IrCuHg2 (P4/mmm)

This crystal was modelled from CoCuHg2 (Pmmm; itself made from NiZn by substitution) by replacing Co by Ir.

The geometry is from PBE (Quantum ESPRESSO, 45 Ry cutoff) under symmetry constraints. Single-point runs followed with LAK (VASP).

Computing times, on virtual CPUs of a shared server
Method | k-points | One run
PBE (Quantum ESPRESSO) | 12×12×5 | 86 s on 2 CPUs
LAK (VASP) | 12×12×5 | not given
One run is the wall time to compute the 4-atom cell from scratch, at fixed geometry with those k-points, plus any analysis of its bands, orbitals and charges, which differs between methods.

A machine-learned potential finds that this structure, once disturbed, distorts and gains at least 16 meV per atom. The density of states is a broadened average over interpolated bands, and can be 20% or more from the value at the Fermi level itself. The Fermi velocity is from interpolated bands, which at times puts it 10 to 20% too low.

Tetragonal, P4/mmm (No. 123), with a = 3.093 Å, c = 7.088 Å
Ir 1a (0, 0, 0)
Cu 1b (0, 0, 1/2)
Hg 2h (1/2, 1/2, 0.259)

In PBE it is unstable against its elements.

Property | Method and value
Formation energy (eV/atom) | PBE gives 0.400
Volume per atom (Å³) | PBE gives 16.96
Density of states at E_F (states/eV per atom) | PBE gives 0.42, LAK gives 0.38
Mean Fermi velocity (10⁵ m/s) | PBE gives 6.3, LAK gives 7.1

It has no band gap in PBE, and the states at the Fermi level are mainly Ir d. The machine-learned potential MACE-MPA-0 has no result, as it relaxes the parent to another structure.